Relaxed structures: Y2Se3

Films of Y2Se3 with (001) faces were cut to different thicknesses. Each has the bulk's composition, and bare surfaces. The in-plane lattice was held at the bulk's, and all atoms relaxed.

Y2Se3 (Fddd), relaxed in HSE06:
{"group": "Fddd", "origin": 2, "cell": {"a": 8.24, "b": 11.521, "c": 24.485}, "sites": [["Se", "16e", 0.1151, 0.375, 0.375], ["Se", "32h", 0.1155, 0.3713, 0.2056], ["Y", "16g", 0.125, 0.125, 0.041], ["Y", "16g", 0.125, 0.125, 0.3782]]}

Y2Se3 (Fddd), relaxed in PBEsol:
{"group": "Fddd", "origin": 2, "cell": {"a": 8.121, "b": 11.368, "c": 24.183}, "sites": [["Se", "16e", 0.1191, 0.375, 0.375], ["Se", "32h", 0.1182, 0.3733, 0.2064], ["Y", "16g", 0.125, 0.125, 0.041], ["Y", "16g", 0.125, 0.125, 0.3776]]}

Y2Se3 (Fddd), relaxed in r2SCAN:
{"group": "Fddd", "origin": 2, "cell": {"a": 8.235, "b": 11.529, "c": 24.516}, "sites": [["Se", "16e", 0.1157, 0.375, 0.875], ["Se", "32h", 0.1162, 0.3716, 0.7058], ["Y", "16g", 0.125, 0.125, 0.3719], ["Y", "16g", 0.125, 0.125, 0.5408]]}

The (001) surface of Y2Se3 (Fddd), 6.0 Å film, relaxed in HSE06:
10
Lattice="7.0824 0.0038 0 -2.2925 6.7011 0 0 0 17.0621" pbc="T T F"
Se 4.874 1.581 6.532
Se -0.084 5.124 6.532
Y 0 0 6.678
Y 3.541 0.002 8.531
Se 1.191 1.667 8.531
Y -1.146 3.351 8.531
Se 3.599 5.038 8.531
Y 0 0 10.384
Se 4.874 1.581 10.53
Se -0.084 5.124 10.53

The (001) surface of Y2Se3 (Fddd), 6.0 Å film, relaxed in PBEsol:
10
Lattice="6.9856 0 0 -2.2647 6.6083 0 0 0 17.0621" pbc="T T F"
Se 4.789 1.569 6.539
Se -0.068 5.039 6.539
Y 0 0 6.687
Y 3.493 0 8.531
Se 1.184 1.657 8.531
Y -1.132 3.304 8.531
Se 3.537 4.952 8.531
Y 0 0 10.375
Se 4.789 1.569 10.523
Se -0.068 5.039 10.523

The (001) surface of Y2Se3 (Fddd), 6.0 Å film, relaxed in r2SCAN:
10
Lattice="7.0841 -0.0001 0 -2.2967 6.7015 0 0 0 17.0621" pbc="T T F"
Se 4.871 1.581 6.528
Se -0.083 5.12 6.528
Y 0 0 6.668
Y 3.542 0 8.531
Se 1.19 1.666 8.531
Y -1.148 3.351 8.531
Se 3.597 5.035 8.531
Y 0 0 10.394
Se 4.871 1.581 10.534
Se -0.083 5.12 10.534

The (001) surface of Y2Se3 (Fddd), 12.1 Å film, relaxed in HSE06:
20
Lattice="7.0824 0.0038 0 -2.2925 6.7011 0 0 0 23.108" pbc="T T F"
Se 4.858 1.557 6.469
Se -0.068 5.148 6.469
Y 0 0 6.735
Y 3.541 0.002 8.443
Y -1.146 3.351 8.368
Se 1.187 1.638 8.55
Se 3.603 5.066 8.55
Se 4.811 1.698 10.446
Se -0.021 5.007 10.446
Y 0 0 10.654
Y -1.146 3.351 12.454
Se 1.125 1.656 12.662
Se 3.665 5.049 12.662
Se 4.75 1.716 14.558
Se 0.04 4.989 14.558
Y 0 0 14.74
Y 2.395 3.352 14.665
Y -1.146 3.351 16.373
Se 1.078 1.797 16.639
Se 3.712 4.908 16.639

The (001) surface of Y2Se3 (Fddd), 12.1 Å film, relaxed in PBEsol:
20
Lattice="6.9856 0 0 -2.2647 6.6083 0 0 0 23.108" pbc="T T F"
Se 4.776 1.547 6.519
Se -0.055 5.061 6.519
Y 0 0 6.779
Y -1.132 3.304 8.419
Y 3.493 0 8.483
Se 1.181 1.637 8.582
Se 3.54 4.971 8.582
Se 4.71 1.671 10.483
Se 0.011 4.937 10.483
Y 0 0 10.66
Y -1.132 3.304 12.448
Se 1.143 1.633 12.625
Se 3.577 4.975 12.625
Se 4.673 1.667 14.526
Se 0.048 4.941 14.526
Y 2.36 3.304 14.625
Y 0 0 14.689
Y -1.132 3.304 16.329
Se 1.077 1.757 16.589
Se 3.644 4.851 16.589

The (001) surface of Y2Se3 (Fddd), 12.1 Å film, relaxed in r2SCAN:
20
Lattice="7.0841 -0.0001 0 -2.2967 6.7015 0 0 0 23.108" pbc="T T F"
Se 4.854 1.559 6.464
Se -0.067 5.143 6.464
Y 0 0 6.718
Y 3.542 0 8.441
Y -1.148 3.351 8.366
Se 1.186 1.64 8.54
Se 3.601 5.061 8.54
Se 4.805 1.694 10.451
Se -0.018 5.008 10.451
Y 0 0 10.653
Y -1.148 3.351 12.455
Se 1.131 1.657 12.657
Se 3.657 5.045 12.657
Se 4.75 1.711 14.568
Se 0.038 4.991 14.568
Y 0 0 14.742
Y 2.394 3.351 14.667
Y -1.148 3.351 16.39
Se 1.082 1.792 16.644
Se 3.706 4.91 16.644

The (001) surface of Y2Se3 (Fddd), 18.1 Å film, relaxed in HSE06:
30
Lattice="7.0824 0.0038 0 -2.2925 6.7011 0 0 0 29.1539" pbc="T T F"
Se 4.858 1.557 6.434
Se -0.068 5.148 6.434
Y 0 0 6.685
Y -1.146 3.351 8.341
Y 3.541 0.002 8.414
Se 1.189 1.641 8.501
Se 3.601 5.064 8.501
Se 4.817 1.701 10.415
Se -0.027 5.004 10.415
Y 0 0 10.576
Y -1.146 3.351 12.49
Se 1.125 1.638 12.607
Se 3.665 5.067 12.607
Y 2.395 3.352 14.496
Se 4.794 1.755 14.577
Se -0.004 4.95 14.577
Y 0 0 14.658
Se 1.21 1.758 16.547
Se 3.58 4.947 16.547
Y -1.146 3.351 16.664
Y 2.395 3.352 18.578
Se 4.735 1.759 18.739
Se 0.055 4.946 18.739
Y 3.541 0.002 20.74
Se 1.228 1.696 20.653
Se 3.562 5.009 20.653
Y -1.146 3.351 20.813
Y 2.395 3.352 22.469
Se 4.586 1.752 22.72
Se 0.204 4.953 22.72

The (001) surface of Y2Se3 (Fddd), 18.1 Å film, relaxed in PBEsol:
30
Lattice="6.9856 0 0 -2.2647 6.6083 0 0 0 29.1539" pbc="T T F"
Se 4.776 1.547 6.52
Se -0.055 5.061 6.52
Y 0 0 6.767
Y -1.132 3.304 8.427
Y 3.493 0 8.491
Se 1.183 1.64 8.572
Se 3.538 4.968 8.572
Se 4.717 1.673 10.488
Se 0.004 4.935 10.488
Y 0 0 10.621
Y -1.132 3.304 12.517
Se 1.141 1.619 12.61
Se 3.58 4.989 12.61
Y 2.36 3.304 14.511
Y 0 0 14.643
Se 4.709 1.702 14.577
Se 0.012 4.906 14.577
Se 1.199 1.7 16.544
Se 3.522 4.908 16.544
Y -1.132 3.304 16.637
Y 2.36 3.304 18.533
Se 4.679 1.7 18.666
Se 0.042 4.908 18.666
Se 1.193 1.653 20.582
Se 3.528 4.955 20.582
Y 3.493 0 20.663
Y -1.132 3.304 20.727
Y 2.36 3.304 22.387
Se 4.54 1.715 22.634
Se 0.181 4.893 22.634

The (001) surface of Y2Se3 (Fddd), 18.1 Å film, relaxed in r2SCAN:
30
Lattice="7.0841 -0.0001 0 -2.2967 6.7015 0 0 0 29.1539" pbc="T T F"
Se 4.854 1.559 6.425
Se -0.067 5.143 6.425
Y 0 0 6.664
Y -1.148 3.351 8.335
Y 3.542 0 8.407
Se 1.188 1.643 8.488
Se 3.599 5.059 8.488
Se 4.811 1.696 10.415
Se -0.023 5.006 10.415
Y 0 0 10.572
Y -1.148 3.351 12.485
Se 1.13 1.639 12.6
Se 3.658 5.062 12.6
Y 2.394 3.351 14.496
Se 4.791 1.748 14.577
Se -0.003 4.954 14.577
Y 0 0 14.658
Se 1.209 1.75 16.554
Se 3.578 4.951 16.554
Y -1.148 3.351 16.669
Y 2.394 3.351 18.582
Se 4.735 1.75 18.739
Se 0.052 4.952 18.739
Y 3.542 0 20.746
Se 1.225 1.694 20.666
Se 3.563 5.007 20.666
Y -1.148 3.351 20.819
Y 2.394 3.351 22.49
Se 4.591 1.747 22.729
Se 0.196 4.955 22.729
